Relaxed structures: Cs2CaCd2Te4

In Cs2CaCd2Te4, one Cs atom in 8 was replaced by Rb, Sr or Ba. All runs used one cell of 36 atoms, in which the atoms and the lattice relaxed.

Cs2CaCd2Te4 (P-1), relaxed in r2SCAN:
{"group": "P-1", "cell": {"a": 4.655, "b": 9.013, "c": 9.069, "alpha": 107.58, "beta": 104.87, "gamma": 90.01}, "sites": [["Ca", "1a", 0, 0, 0], ["Cd", "2i", 0.3306, 0.025, 0.6613], ["Cs", "2i", 0.1259, 0.5531, 0.2521], ["Te", "2i", 0.2028, 0.176, 0.4053], ["Te", "2i", 0.4854, 0.2326, 0.9706]]}

Cs2CaCd2Te4 (P-1), relaxed in PBEsol:
{"group": "P-1", "cell": {"a": 4.583, "b": 8.843, "c": 8.871, "alpha": 107.4, "beta": 104.96, "gamma": 90.01}, "sites": [["Ca", "1a", 0, 0, 0], ["Cd", "2i", 0.3312, 0.0257, 0.6625], ["Cs", "2i", 0.1261, 0.5569, 0.2527], ["Te", "2i", 0.2022, 0.1789, 0.4041], ["Te", "2i", 0.4879, 0.237, 0.9756]]}

Cs2CaCd2Te4 (started in P-1), relaxed in HSE03+SOC:
{"group": "C2/m", "cell": {"a": 17.603, "b": 4.663, "c": 9.021, "beta": 108.16}, "sites": [["Ca", "2a", 0, 0, 0], ["Cd", "4i", 0.1696, 0.5, 0.9758], ["Cs", "4i", 0.1258, 0, 0.5523], ["Te", "4i", 0.0154, 0.5, 0.7682], ["Te", "4i", 0.203, 0, 0.1759]]}

Cs2CaCd2Te4 (started in P-1), relaxed in HSE06:
{"group": "C2/m", "cell": {"a": 17.589, "b": 4.659, "c": 9.017, "beta": 108.16}, "sites": [["Ca", "2a", 0, 0, 0], ["Cd", "4i", 0.1696, 0.5, 0.9759], ["Cs", "4i", 0.1257, 0, 0.552], ["Te", "4i", 0.0155, 0.5, 0.7683], ["Te", "4i", 0.2031, 0, 0.1756]]}

Rb substituting for Cs in Cs2CaCd2Te4 (P-1), 1 in 8, relaxed in r2SCAN:
36
Lattice="5.9574 2.3253 8.5203 -8.7578 6.9753 0.0161 -2.7996 -9.2993 8.5352" pbc="T T T"
Ca -8.753 6.971 0.02
Cd -3.027 2.306 0.213
Te -0.9 2.312 1.997
Cs -3.473 -0.002 3.817
Cs -3.458 4.648 3.816
Rb 0.58 0 4.726
Cs -8.091 2.325 4.732
Te -1.874 -2.309 6.53
Te -1.874 2.31 6.528
Te -10.648 0 6.564
Te -5.854 -4.649 7.049
Te -5.864 -0.005 7.042
Te 2.893 2.305 7.002
Te -5.862 4.678 7.014
Cd 0.243 -2.313 8.312
Cd -8.527 -0.004 8.348
Cd 0.242 2.314 8.313
Ca -2.794 -4.645 8.534
Ca -2.8 0.001 8.529
Ca -2.79 4.65 8.527
Cd -5.841 2.342 8.733
Cd -5.851 -2.324 8.774
Cd 2.932 0.003 8.751
Te 0.258 -4.641 10.031
Te 0.26 0 10.044
Te 0.262 4.642 10.032
Te -8.518 -2.324 10.082
Te -3.704 -2.323 10.524
Te 5.065 0.005 10.522
Te -3.713 2.332 10.51
Cs 2.501 -2.324 12.341
Cs -6.262 0.003 12.352
Cs -2.131 -4.65 13.253
Cs -2.14 0.004 13.252
Te -4.682 -2.322 15.082
Cd -2.562 -2.32 16.868

Rb substituting for Cs in Cs2CaCd2Te4 (P-1), 1 in 8, relaxed in PBEsol:
36
Lattice="5.8337 2.2893 8.3773 -8.5643 6.8686 0.0074 -2.7284 -9.1555 8.3828" pbc="T T T"
Ca -8.563 6.865 0.009
Cd -2.953 2.273 0.211
Te -0.848 2.279 1.995
Cs -3.385 -0.001 3.715
Cs -3.373 4.577 3.715
Rb 0.576 0.001 4.675
Cs -7.912 2.291 4.673
Te -1.856 -2.274 6.379
Te -10.436 0.002 6.401
Te -1.858 2.276 6.377
Te -5.7 -4.575 6.894
Te -5.709 -0.004 6.889
Te 2.855 2.27 6.861
Te -5.705 4.606 6.866
Cd 0.238 -2.279 8.164
Cd -8.338 -0.003 8.187
Cd 0.235 2.28 8.164
Ca -2.724 -4.573 8.381
Ca -2.73 0.001 8.377
Ca -2.723 4.579 8.375
Cd -5.704 -2.287 8.619
Cd 2.882 0.003 8.609
Cd -5.694 2.305 8.582
Te 0.245 -4.571 9.882
Te -8.337 -2.288 9.918
Te 0.245 0 9.893
Te 0.247 4.572 9.882
Te -3.581 -2.287 10.373
Te 4.994 0.003 10.379
Te -3.59 2.296 10.361
Cs 2.464 -2.289 12.097
Cs -6.105 0.003 12.099
Cs -2.077 -4.578 13.05
Cs -2.085 0.005 13.049
Te -4.595 -2.285 14.775
Cd -2.499 -2.283 16.563

Rb substituting for Cs in Cs2CaCd2Te4 (P-1), 1 in 8, relaxed in HSE03+SOC:
36
Lattice="5.9902 2.3291 8.538 -8.7923 6.9867 0.0065 -2.8023 -9.3158 8.5444" pbc="T T T"
Ca -8.786 6.983 0.011
Cd -3.041 2.312 0.204
Te -0.912 2.318 1.991
Cs -3.478 -0.001 3.825
Cs -3.467 4.658 3.826
Rb 0.582 0 4.726
Cs -8.121 2.331 4.722
Te -1.866 -2.314 6.545
Te -1.866 2.314 6.543
Te -10.673 -0.001 6.568
Te -5.885 -0.005 7.044
Te 2.908 2.311 7.018
Te -5.882 4.681 7.021
Te -5.876 -4.658 7.052
Cd 0.255 -2.318 8.331
Cd 0.254 2.319 8.331
Cd -8.549 -0.004 8.356
Ca -2.797 -4.654 8.543
Ca -2.803 0 8.538
Ca -2.792 4.657 8.537
Cd -5.856 2.343 8.734
Cd -5.865 -2.329 8.77
Cd 2.951 0.003 8.756
Te 0.275 -4.65 10.045
Te 0.279 4.65 10.046
Te -8.535 -2.329 10.083
Te 0.278 0 10.056
Te -3.719 -2.327 10.528
Te 5.085 0.004 10.534
Te -3.726 2.335 10.516
Cs 2.527 -2.329 12.368
Cs -6.273 0.001 12.371
Cs -2.13 -4.662 13.261
Cs -2.137 0.002 13.26
Te -4.675 -2.328 15.105
Cd -2.553 -2.326 16.894

Rb substituting for Cs in Cs2CaCd2Te4 (P-1), 1 in 8, relaxed in HSE06:
36
Lattice="5.9846 2.3269 8.5331 -8.7851 6.9803 0.0072 -2.8008 -9.3073 8.5403" pbc="T T T"
Ca -8.779 6.977 0.012
Cd -3.038 2.31 0.204
Te -0.913 2.316 1.989
Cs -3.476 -0.001 3.826
Cs -3.463 4.653 3.827
Rb 0.578 0 4.721
Cs -8.115 2.329 4.718
Te -1.863 -2.312 6.542
Te -1.864 2.312 6.541
Te -10.663 -0.001 6.567
Te -5.883 -0.005 7.044
Te 2.904 2.309 7.017
Te -5.88 4.677 7.021
Te -5.873 -4.654 7.052
Cd 0.253 -2.316 8.327
Cd 0.253 2.317 8.327
Cd -8.543 -0.004 8.353
Ca -2.795 -4.65 8.539
Ca -2.801 0 8.534
Ca -2.791 4.653 8.533
Cd -5.851 2.341 8.73
Cd -5.861 -2.327 8.766
Cd 2.948 0.003 8.751
Te 0.276 -4.645 10.038
Te 0.279 0 10.048
Te 0.28 4.646 10.038
Te -8.526 -2.327 10.076
Te -3.718 -2.325 10.522
Te 5.078 0.004 10.527
Te -3.725 2.333 10.509
Cs 2.525 -2.326 12.364
Cs -6.268 0.001 12.368
Cs -2.13 -4.658 13.252
Cs -2.137 0.001 13.251
Te -4.671 -2.326 15.099
Cd -2.552 -2.324 16.886

Sr substituting for Cs in Cs2CaCd2Te4 (P-1), 1 in 8, relaxed in r2SCAN:
36
Lattice="5.9268 2.3659 8.347 -8.6964 7.1059 0.003 -2.7659 -9.4725 8.352" pbc="T T T"
Cd -2.967 2.281 0.147
Te -0.841 2.258 2.037
Cs -3.715 0.001 3.706
Cs -3.405 4.724 3.685
Sr 0.198 0.012 4.43
Cs -7.981 2.328 4.658
Te -1.737 -2.227 6.259
Te -1.752 2.229 6.255
Te -10.583 0.015 6.413
Te 2.87 2.273 6.799
Te -5.781 4.833 6.821
Te -5.831 -0.026 6.942
Te -5.755 -4.731 6.972
Cd 0.281 -2.342 8.182
Cd 0.253 2.318 8.198
Cd -8.501 -0.022 8.278
Ca -2.761 -0.001 8.331
Ca -2.715 4.741 8.315
Ca -2.726 -4.723 8.357
Cd -5.77 2.423 8.465
Cd -5.81 -2.367 8.62
Cd 2.944 0.018 8.575
Te 0.263 -4.699 9.82
Te 0.256 4.714 9.792
Te 0.263 -0.025 9.866
Te -8.524 -2.368 9.987
Te -3.618 2.406 10.246
Te -3.593 -2.369 10.3
Te 5.099 0.071 10.39
Cs -6.18 0.021 12.037
Cs 2.515 -2.373 12.072
Cs -2.028 -4.689 13.015
Cs -2.097 0.002 13.016
Te -4.619 -2.373 14.74
Cd -2.531 -2.33 16.598
Ca -5.529 -0.018 16.661

Sr substituting for Cs in Cs2CaCd2Te4 (P-1), 1 in 8, relaxed in PBEsol:
36
Lattice="5.7989 2.3289 8.1997 -8.5002 6.9947 -0.0031 -2.696 -9.3223 8.1969" pbc="T T T"
Cd -2.883 2.241 0.143
Te -0.779 2.228 2.025
Cs -3.585 0.002 3.602
Cs -3.318 4.645 3.583
Sr 0.265 0.01 4.413
Cs -7.799 2.293 4.596
Te -1.729 -2.2 6.116
Te -1.744 2.202 6.112
Te -10.373 0.015 6.249
Te 2.81 2.22 6.647
Te -5.646 4.779 6.655
Te -5.615 -4.654 6.812
Te -5.683 -0.025 6.785
Cd 0.264 -2.305 8.032
Cd -8.318 -0.022 8.113
Cd 0.234 2.284 8.053
Ca -2.658 -4.644 8.199
Ca -2.7 0.001 8.178
Ca -2.655 4.666 8.151
Cd -5.627 2.396 8.301
Cd 2.892 0.018 8.445
Cd -5.668 -2.33 8.469
Te 0.251 4.646 9.641
Te 0.253 -4.627 9.669
Te 0.245 -0.025 9.719
Te -8.34 -2.33 9.822
Te -3.475 -2.329 10.149
Te -3.505 2.372 10.091
Te 5.036 0.059 10.234
Cs 2.472 -2.333 11.829
Cs -6.028 0.024 11.783
Cs -1.98 -4.62 12.803
Cs -2.048 0.008 12.803
Te -4.539 -2.332 14.423
Cd -2.48 -2.29 16.281
Ca -5.396 -0.019 16.353

Sr substituting for Cs in Cs2CaCd2Te4 (P-1), 1 in 8, relaxed in HSE06:
36
Lattice="5.9617 2.3678 8.3638 -8.7185 7.1182 -0.0194 -2.7525 -9.4903 8.3507" pbc="T T T"
Cd -2.963 2.29 0.141
Te -0.84 2.262 2.043
Cs -3.739 0.001 3.701
Cs -3.411 4.737 3.688
Sr 0.16 0.016 4.396
Cs -7.992 2.339 4.633
Te -1.714 -2.225 6.26
Te -1.735 2.226 6.257
Te -10.587 0.018 6.401
Te 2.905 2.283 6.823
Te -5.767 4.821 6.831
Te -5.832 -0.024 6.934
Te -5.754 -4.736 6.972
Cd 0.31 -2.341 8.177
Cd 0.285 2.314 8.184
Cd -8.498 -0.016 8.256
Ca -2.745 -0.002 8.332
Ca -2.701 4.742 8.323
Ca -2.715 -4.732 8.361
Cd -5.755 2.417 8.46
Cd -5.793 -2.368 8.597
Cd 2.98 0.015 8.572
Te 0.283 -4.701 9.814
Te 0.274 4.708 9.787
Te -8.52 -2.372 9.948
Te 0.289 -0.024 9.859
Te -3.608 2.402 10.247
Te -3.588 -2.375 10.294
Te 5.123 0.075 10.407
Cs -6.176 0.012 12.04
Cs 2.549 -2.378 12.093
Cs -1.999 -4.705 13.01
Cs -2.076 -0.004 13.011
Te -4.582 -2.386 14.75
Cd -2.489 -2.348 16.601
Ca -5.501 -0.019 16.659

Ba substituting for Cs in Cs2CaCd2Te4 (P-1), 1 in 8, relaxed in r2SCAN:
36
Lattice="5.9031 2.3744 8.3411 -8.6958 7.1166 0.0304 -2.794 -9.4884 8.3681" pbc="T T T"
Cd -2.975 2.301 0.158
Te -0.841 2.277 2.025
Cs -3.654 -0.002 3.713
Cs -3.401 4.731 3.693
Ba 0.401 0.002 4.589
Cs -8.022 2.308 4.68
Te -1.807 -2.273 6.311
Te -1.811 2.277 6.305
Te -10.619 0.005 6.45
Te 2.834 2.284 6.798
Te -5.838 4.851 6.825
Te -5.857 -0.02 6.946
Te -5.797 -4.742 6.981
Cd 0.232 -2.358 8.211
Cd 0.218 2.35 8.224
Cd -8.521 -0.021 8.292
Ca -2.752 4.76 8.336
Ca -2.764 -4.74 8.377
Ca -2.8 0.005 8.354
Cd -5.813 2.425 8.476
Cd -5.822 -2.369 8.618
Cd 2.911 0.017 8.568
Te 0.235 -4.72 9.831
Te 0.235 4.735 9.819
Te 0.237 -0.014 9.866
Te -8.526 -2.373 9.993
Te -3.626 -2.369 10.323
Te -3.667 2.417 10.262
Te 5.067 0.051 10.368
Cs 2.467 -2.374 12.076
Cs -6.206 0.024 12.063
Cs -2.088 -4.678 13.031
Cs -2.143 0.009 13.031
Te -4.681 -2.369 14.77
Cd -2.583 -2.339 16.613
Ca -5.578 -0.017 16.708

Ba substituting for Cs in Cs2CaCd2Te4 (P-1), 1 in 8, relaxed in PBEsol:
36
Lattice="5.7817 2.3372 8.201 -8.5013 7.0068 0.0184 -2.7192 -9.3405 8.2154" pbc="T T T"
Cd -2.894 2.264 0.155
Te -0.784 2.247 2.017
Cs -3.541 -0.002 3.608
Cs -3.316 4.655 3.594
Ba 0.416 0.001 4.548
Cs -7.836 2.278 4.617
Te -1.794 -2.242 6.165
Te -1.796 2.246 6.159
Te -10.404 0.006 6.284
Te 2.792 2.242 6.657
Te -5.686 4.784 6.67
Te -5.647 -4.665 6.823
Te -5.7 -0.022 6.792
Cd 0.226 -2.323 8.056
Cd -8.332 -0.021 8.126
Cd 0.21 2.311 8.073
Ca -2.692 -4.662 8.221
Ca -2.731 0.005 8.203
Ca -2.682 4.684 8.179
Cd -5.661 2.392 8.321
Cd 2.868 0.016 8.436
Cd -5.676 -2.333 8.472
Te 0.23 -4.648 9.683
Te 0.225 -0.017 9.718
Te 0.23 4.665 9.667
Te -8.339 -2.336 9.828
Te -3.543 2.38 10.113
Te -3.499 -2.33 10.173
Te 5.008 0.045 10.224
Cs 2.435 -2.336 11.837
Cs -6.048 0.025 11.813
Cs -2.03 -4.613 12.824
Cs -2.082 0.012 12.823
Te -4.591 -2.33 14.46
Cd -2.52 -2.299 16.303
Ca -5.433 -0.016 16.404

Ba substituting for Cs in Cs2CaCd2Te4 (P-1), 1 in 8, relaxed in HSE06:
36
Lattice="5.9279 2.3795 8.3432 -8.7123 7.1339 0.0157 -2.7864 -9.5129 8.3576" pbc="T T T"
Cd -2.971 2.304 0.149
Te -0.841 2.278 2.027
Cs -3.668 -0.002 3.71
Cs -3.405 4.744 3.691
Ba 0.383 0.004 4.559
Cs -8.031 2.315 4.657
Te -1.793 -2.27 6.301
Te -1.797 2.273 6.295
Te -10.624 0.007 6.436
Te 2.852 2.289 6.804
Te -5.839 4.856 6.822
Te -5.862 -0.02 6.938
Te -5.798 -4.753 6.981
Cd 0.246 -2.356 8.2
Cd 0.236 2.347 8.207
Cd -8.524 -0.015 8.274
Ca -2.793 0.005 8.345
Ca -2.739 4.768 8.33
Ca -2.758 -4.751 8.371
Cd -5.807 2.429 8.453
Cd -5.811 -2.373 8.595
Cd 2.937 0.016 8.557
Te 0.248 -4.722 9.813
Te 0.249 4.732 9.802
Te 0.255 -0.013 9.852
Te -8.529 -2.379 9.957
Te -3.666 2.421 10.246
Te -3.62 -2.375 10.308
Te 5.088 0.054 10.368
Cs 2.49 -2.379 12.079
Cs -6.204 0.021 12.053
Cs -2.068 -4.693 13.012
Cs -2.126 0.005 13.013
Te -4.654 -2.381 14.76
Cd -2.557 -2.356 16.604
Ca -5.558 -0.019 16.688
